Magnetic moments of Eu3Pd4Cd8 (Fm-3m)

The starting structure is that of Ca3Pt4Cd8 (Fm-3m), with Ca replaced by Eu, and Pt replaced by Pd.

Method
VASP relaxed the atoms and the lattice in PBE+U, with PBE PAW potentials (Pd, Cd, Eu), a 520 eV cutoff, Gaussian smearing of 0.1 eV, U = 6 eV on Eu f and 3×3×3 k-points along the computed cell's own vectors. The spins are collinear and spin–orbit coupling is left out, so no moment has an orbital part. An atom's moment is the part within a sphere round it, so the atoms' moments needn't add up to the cell's. In a test, a search of spin orders like the one below ended with antiparallel spins for three in four known antiferromagnets, and with parallel ones for seven in eight ferromagnets.

Computing times, on virtual CPUs of a shared Intel Xeon server
Method | k-points | Work | Runs | Total CPU time
PBE+U (VASP) | 3×3×3 | 1 cell of 30 atoms, relaxed | 4 | 19 h
A total includes any relaxation, mostly from another method's geometry, and further runs for band edges, spin states, other properties or references, whose cells and meshes can differ.

The PBE+U formation energy is against the pure elements, each relaxed by the same method, and has no fitted corrections. In a test on known compounds, such values lay typically 0.05 eV per atom from measured enthalpies, and over 0.18 in one case of ten. It doesn't show whether the crystal is stable against other compounds.

Structure
The crystal is cubic (Fm-3m). Its 30-atom cell in extended XYZ format, in Å:
30
Lattice="0 6.9897 6.9897 6.9897 0 6.9897 6.9897 6.9897 0" pbc="T T T"
Pd 3.495 3.495 0
Pd 3.495 6.99 3.495
Pd 6.99 3.495 3.495
Pd 3.495 3.495 6.99
Pd 3.495 0 3.495
Pd 0 3.495 3.495
Pd 6.99 6.99 6.99
Pd 0 0 0
Cd 5.323 5.323 8.656
Cd 5.323 8.656 5.323
Cd 8.656 5.323 5.323
Cd 8.656 8.656 8.656
Cd 8.656 8.656 5.323
Cd 8.656 5.323 8.656
Cd 5.323 8.656 8.656
Cd 5.323 5.323 5.323
Cd 9.343 9.343 11.626
Cd 9.343 11.626 9.343
Cd 11.626 9.343 9.343
Cd 11.626 11.626 11.626
Cd 4.636 4.636 2.354
Cd 4.636 2.354 4.636
Cd 2.354 4.636 4.636
Cd 2.354 2.354 2.354
Eu 6.99 6.99 11.011
Eu 6.99 2.969 6.99
Eu 2.969 6.99 6.99
Eu 6.99 6.99 2.969
Eu 6.99 11.011 6.99
Eu 11.011 6.99 6.99

Spin moments in μB, in the same order of atoms:
PBE+U: 0.01 0.01 0.01 0.01 0.01 0.01 0.04 −0.04 0.01 0.01 0.01 0.01 0.01 0.01 0.01 0.01 0.01 0.01 0.01 0.01 0.01 0.01 0.01 0.01 6.75 6.75 6.75 6.75 6.75 6.75

Results
Property | Method and value
Net spin moment of the 30-atom cell | PBE+U gives 43.80 μB
Formation energy | PBE+U gives −0.420 eV/atom
Volume | PBE+U gives 22.77 Å³ per atom

In PBE+U the state given has parallel spins, and no gap or one of under 0.1 eV. Its spins started with sizes of 7 μB on Eu. The crystal was first relaxed from a start with parallel spins, and two other patterns of signs were then tried at that geometry. The first state is the one given. The nearest other had antiparallel spins that don't cancel, with a net moment of 29.17 μB for this cell, and lay 2 meV per atom of Eu above it. So small a difference leaves the true order open. The relaxation kept the symmetry of the atoms and their starting spins. Any distortions of under 0.02 Å were then averaged out.